Relaxed structures: TiRuAl

In TiRuAl, every Ti atom was replaced by Nb or Ta. Each began in the structure of TiRuAl, and the atoms and the lattice relaxed within its symmetry.

TiRuAl (Amm2), relaxed in SCAN (VASP):
{"group": "Amm2", "cell": {"a": 7.97, "b": 5.209, "c": 8.736}, "sites": [["Al", "4c", 0.2536, 0, 0.0074], ["Al", "4d", 0, 0.2413, 0.4129], ["Ru", "2a", 0, 0, 0.17], ["Ru", "2b", 0.5, 0, 0.8357], ["Ru", "4e", 0.5, 0.2458, 0.5878], ["Ti", "4c", 0.2227, 0, 0.6634], ["Ti", "4c", 0.3213, 0, 0.3256]]}

NbRuAl (Amm2), relaxed in PBEsol (VASP):
{"group": "Amm2", "cell": {"a": 8.048, "b": 5.199, "c": 8.762}, "sites": [["Al", "4c", 0.2514, 0, 0.0067], ["Al", "4d", 0, 0.2419, 0.4123], ["Nb", "4c", 0.2105, 0, 0.6652], ["Nb", "4c", 0.3216, 0, 0.3322], ["Ru", "2a", 0, 0, 0.169], ["Ru", "2b", 0.5, 0, 0.8319], ["Ru", "4e", 0.5, 0.2454, 0.5832]]}

NbRuAl (Amm2), relaxed in SCAN (VASP):
{"group": "Amm2", "cell": {"a": 8.093, "b": 5.219, "c": 8.721}, "sites": [["Al", "4c", 0.2524, 0, 0.0071], ["Al", "4d", 0, 0.2422, 0.4119], ["Nb", "4c", 0.2125, 0, 0.6642], ["Nb", "4c", 0.32, 0, 0.3336], ["Ru", "2a", 0, 0, 0.1679], ["Ru", "2b", 0.5, 0, 0.8321], ["Ru", "4e", 0.5, 0.2469, 0.5831]]}

TaRuAl (Amm2), relaxed in PBEsol (VASP):
{"group": "Amm2", "cell": {"a": 8.029, "b": 5.186, "c": 8.762}, "sites": [["Al", "4c", 0.2517, 0, 0.006], ["Al", "4d", 0, 0.2417, 0.4138], ["Ru", "2a", 0, 0, 0.1703], ["Ru", "2b", 0.5, 0, 0.8314], ["Ru", "4e", 0.5, 0.2465, 0.5827], ["Ta", "4c", 0.2113, 0, 0.6649], ["Ta", "4c", 0.3192, 0, 0.3317]]}

TaRuAl (Amm2), relaxed in SCAN (VASP):
{"group": "Amm2", "cell": {"a": 8.021, "b": 5.188, "c": 8.701}, "sites": [["Al", "4c", 0.2524, 0, 0.0065], ["Al", "4d", 0, 0.2419, 0.4136], ["Ru", "2a", 0, 0, 0.17], ["Ru", "2b", 0.5, 0, 0.8316], ["Ru", "4e", 0.5, 0.2475, 0.5825], ["Ta", "4c", 0.2149, 0, 0.6642], ["Ta", "4c", 0.319, 0, 0.3323]]}
